Relaxed structures: Ge3Si3N8

One point defect at a time was put into Ge3Si3N8: Ge-on-Si antisite (site 1 of 3); Ge vacancy (site 3 of 3). The perfect cell has 28 atoms. Its lattice was held, and the atoms relaxed.

A neutral Ge-on-Si antisite (site 1 of 3) in Ge3Si3N8 (Pm), 28-atom cell, relaxed in PBEsol (VASP):
28
Lattice="0 -5.9875 0 -7.8224 0 0.0003 3.8662 -2.9937 -6.8081" pbc="T T T"
N -1.483 -7.547 -6.589
N -1.483 -4.428 -6.589
Ge -1.442 -5.987 -5.619
Si -1.466 -2.994 -5.608
Ge 1.662 -5.987 -5.167
Ge 1.616 -2.994 -5.177
N 2.56 -7.498 -4.714
N 2.56 -4.477 -4.714
N -2.917 -5.987 -4.511
N -0.021 -5.987 -4.48
N -2.865 -2.994 -4.545
N -0.1 -2.994 -4.528
Si -3.67 -7.495 -4.035
Si -3.67 -4.48 -4.035
Si -0.272 -5.987 -2.783
Si -0.283 -2.994 -2.805
N -3.922 -4.478 -2.328
N -1.045 -4.49 -2.32
N -3.922 -1.509 -2.328
N -1.045 -1.498 -2.32
N -6.515 -5.987 -2.088
N -6.527 -2.994 -2.075
Ge -5.603 -4.496 -1.61
Ge -5.603 -1.492 -1.61
Ge -2.498 -4.489 -1.191
Ge -2.498 -1.498 -1.191
N -2.45 -5.987 -0.183
N -2.485 -2.994 -0.169

A neutral Ge vacancy (site 3 of 3) in Ge3Si3N8 (Pm), 28-atom cell, spin-polarized, relaxed in PBEsol (VASP):
27
Lattice="0 -5.9875 0 -7.8224 0 0.0003 3.8662 -2.9937 -6.8081" pbc="T T T"
N -1.482 -7.484 -6.488
N -1.419 -4.491 -6.507
Si -1.401 -5.994 -5.571
Si -1.401 -2.987 -5.571
Ge 1.635 -5.987 -5.255
Ge 1.635 -2.994 -5.255
N 2.575 -7.484 -4.8
N 2.606 -4.491 -4.756
N -2.844 -5.993 -4.565
N -2.844 -2.989 -4.565
N -0.047 -6.005 -4.484
N -0.047 -2.976 -4.484
Si -3.668 -7.484 -4.097
Si -3.606 -4.491 -4.067
Si -0.269 -5.963 -2.749
Si -0.269 -3.018 -2.749
N -3.973 -4.491 -2.38
N -1.061 -4.491 -2.391
N -3.942 -1.497 -2.38
N -1.015 -1.497 -2.303
N -6.52 -5.985 -1.985
N -6.52 -2.996 -1.985
Ge -5.585 -4.491 -1.508
Ge -5.591 -1.497 -1.549
Ge -2.496 -1.497 -1.23
N -2.674 -5.98 -0.217
N -2.674 -3.001 -0.217
